Computed properties of Ca3HfRh8 (P3m1)

Ca3HfRh8 was built from Mg3HfCo8 (P3m1) by replacing Co by Rh, then replacing Mg by Ca.

Our DFT code relaxed the cell in r2SCAN, with our DFT code's soft PAW datasets, plane waves to 500 eV, Gaussian smearing of 0.1 eV. That geometry also served for the hybrid HSE06 (our DFT code). A copy was also relaxed with PBEsol (our DFT code) and the machine-learned potential MACE-MPA-0.

Computing times, on virtual CPUs of a shared AMD EPYC server
Method | k-points | One run
r2SCAN (our DFT code) | 7×7×4 | 2.3 min on 1 CPU
r2SCAN (VASP) | 7×7×4 | not given
PBEsol (our DFT code) | 7×7×4 | 96 s on 1 CPU
MS-B86bl (VASP) | 7×7×4 | not given
r2SCAN+rVV10+SOC (our DFT code) | 7×7×4 | 3.2 min on 2 CPUs
HSE06 (our DFT code) | 7×7×4 | 3.6 min on 8 CPUs
MACE-MPA-0 | n/a | under 1 s on 1 CPU
One run is the wall time to compute the 12-atom cell from scratch, at fixed geometry with those k-points, plus any analysis of its bands, orbitals and charges, which differs between methods.

HSE06 tends to make a metal's bands too wide and its moments too large, so a GGA is often nearer to measurement. The density of states is a broadened average over interpolated bands, and can be 20% or more from the value at the Fermi level itself.

data_Ca3HfRh8
_symmetry_space_group_name_H-M 'P3m1'
_symmetry_Int_Tables_number 156
_cell_length_a 5.245
_cell_length_b 5.245
_cell_length_c 8.63
_cell_angle_alpha 90
_cell_angle_beta 90
_cell_angle_gamma 120
loop_
_atom_site_label
_atom_site_fract_x
_atom_site_fract_y
_atom_site_fract_z
Ca1 0 0 0.0013
Ca2 0 0 0.3615
Ca3 0.3333 0.6667 0.4892
Rh1 0.6667 0.3333 0.4292
Rh2 0.6667 0.3333 0.9301
Rh3 0.0064 0.5032 0.172
Rh4 0.3281 0.1641 0.6877
Hf1 0.3333 0.6667 0.8573

Property | r2SCAN | HSE06 | PBEsol | MACE-MPA-0
Formation energy (eV/atom) | −0.481 | n/a | −0.426 | −0.466
Volume per atom (Å³) | 17.13 | n/a | 16.79 | 17.59
Bulk modulus (GPa) | n/a | n/a | n/a | 126
Density of states within 0.4 eV of E_F (states/eV per atom) | 0.75 | 0.53 | 0.80 | n/a

It has no band gap in r2SCAN, and the states at the Fermi level are mainly Rh d. It has none in HSE06 either.

At 0 K, MACE-MPA-0 finds no imaginary vibration in a supercell of 48 atoms.